Cs5H4Br (C2/m)

The starting structure is a calculated one from the Alexandria database (agm006086772).

Structure relaxed by HSE06 in our DFT code. Relaxed separately: r2SCAN (our DFT code) and the machine-learned potential PET-OMat-S.

Computing times, on virtual CPUs of a shared AMD EPYC server
Method | k-points | One run
HSE06 (our DFT code) | 6×6×6 | 76 s on 8 CPUs
HSE06 (VASP) | 4×4×4 | not given
r2SCAN (our DFT code) | 6×6×6 | 2.2 min on 1 CPU
r2SCAN+D3(BJ) (our DFT code) | 6×6×6 | 62 s on 1 CPU
HSEsol (VASP) | 4×4×4 | not given
PET-OMat-S | n/a | under 1 s on 1 CPU
One run is the wall time to compute the 10-atom cell from scratch, at fixed geometry with those k-points, plus any analysis of its bands, orbitals and charges, which differs between methods. Semilocal runs correct the energies, forces and stresses of HSE06 (VASP) for a coarse k-mesh, and a single run's time leaves them out.

The formation energy's elemental references include the Br2 molecule.

The crystal is monoclinic (C2/m). Its primitive cell in JSON:
{"lattice_angstrom": [[0.0, -4.6732, 0.0], [-7.77, -2.3366, 0.0004], [-2.1167, 2.3366, -10.133]], "species": ["H", "H", "H", "H", "Br", "Cs", "Cs", "Cs", "Cs", "Cs"], "fractional": [[0.9114, 0.8903, 0.713], [0.0887, 0.1097, 0.287], [0.3065, 0.2905, 0.9036], [0.6935, 0.7095, 0.0964], [0.5, 0.5, 0.5], [0.0, 0.0, 0.0], [0.3906, 0.4015, 0.1827], [0.6094, 0.5985, 0.8173], [0.7698, 0.8404, 0.38], [0.2302, 0.1596, 0.62]]}

Band gap (eV): HSE06 gives 3.85, r2SCAN gives 3.26
Formation energy (eV/atom): HSE06 gives −0.523, r2SCAN gives −0.617, PET-OMat-S gives −0.513
Volume per atom (Å³): HSE06 gives 36.79, r2SCAN gives 36.20, PET-OMat-S gives 37.37
Bulk modulus (GPa): PET-OMat-S gives 9
Shear modulus (GPa): PET-OMat-S gives 6
Debye temperature from elasticity (K): PET-OMat-S gives 135

In HSE06 the valence edge is mainly H s and Cs p; the conduction edge is mainly Cs d and Cs s.

At 0 K, PBEsol in our DFT code finds no imaginary vibration at the zone centre.